Relaxed structures: TiAs

In TiAs, one Ti atom in 16 was replaced by Hf or Ta. All runs used one cell of 32 atoms, in which the atoms and the lattice relaxed.

Hf substituting for Ti in TiAs (P63/mmc), 1 in 16, relaxed in PBE (VASP):
{"group": "P3m1", "cell": {"a": 7.328, "c": 12.135}, "sites": [["As", "1a", 0, 0, 0.7499], ["As", "1b", "1/3", "2/3", 0.0005], ["As", "1b", "1/3", "2/3", 0.5011], ["As", "1c", "2/3", "1/3", 0.2511], ["As", "3d", 0.0011, 0.5005, 0.7488], ["As", "3d", 0.1699, 0.3398, 0.253], ["As", "3d", 0.333, 0.1665, 0.5008], ["As", "3d", 0.3398, 0.1699, 0.996], ["Hf", "1a", 0, 0, 0.1182], ["Ti", "1a", 0, 0, 0.3843], ["Ti", "1c", "2/3", "1/3", 0.6171], ["Ti", "1c", "2/3", "1/3", 0.8787], ["Ti", "3d", 0.1663, 0.3326, 0.6172], ["Ti", "3d", 0.1678, 0.3356, 0.8818], ["Ti", "3d", 0.5005, 0.001, 0.1174], ["Ti", "3d", 0.5005, 0.001, 0.3846]]}

Ta substituting for Ti in TiAs (P63/mmc), 1 in 16, relaxed in PBE (VASP):
{"group": "P3m1", "cell": {"a": 7.317, "c": 12.075}, "sites": [["As", "1a", 0, 0, 0.7498], ["As", "1b", "1/3", "2/3", 0.499], ["As", "1b", "1/3", "2/3", 0.9992], ["As", "1c", "2/3", "1/3", 0.2496], ["As", "3d", 0.0011, 0.5005, 0.7499], ["As", "3d", 0.1676, 0.3353, 0.2509], ["As", "3d", 0.3327, 0.1664, 0.5007], ["As", "3d", 0.3384, 0.1692, 0.9984], ["Ta", "1a", 0, 0, 0.1156], ["Ti", "1a", 0, 0, 0.3833], ["Ti", "1c", "2/3", "1/3", 0.6172], ["Ti", "1c", "2/3", "1/3", 0.8813], ["Ti", "3d", 0.0013, 0.5007, 0.1173], ["Ti", "3d", 0.1657, 0.3313, 0.8836], ["Ti", "3d", 0.1673, 0.3346, 0.6172], ["Ti", "3d", 0.5014, 0.0027, 0.3836]]}
